Relaxed structures: Ni3Si

In Ni3Si, every Ni atom was replaced by Mn or Fe. Each began in the structure of Ni3Si, and the atoms and the lattice relaxed within its symmetry.

Mn3Si (Pm-3m), held on the lattice of Ni3Si, spin-polarized, relaxed in PBEsol (VASP):
{"group": "Pm-3m", "cell": {"a": 3.462}, "sites": [["Mn", "3c", 0, 0.5, 0.5], ["Si", "1a", 0, 0, 0]]}
